Relaxed structures: Zn2PBr

In Zn2PBr, a fraction x of the Br atoms was replaced by Cl. Every composition used one cell of 12 atoms with 3 of these sites, and the atoms and the lattice relaxed.

Zn2PBr (P3m1), relaxed in PBE+D3(BJ):
{"group": "P3m1", "cell": {"a": 3.981, "c": 6.823}, "sites": [["Br", "1a", 0, 0, 0.1252], ["P", "1b", "1/3", "2/3", 0.6026], ["Zn", "1a", 0, 0, 0.5786], ["Zn", "1b", "1/3", "2/3", 0.933]]}
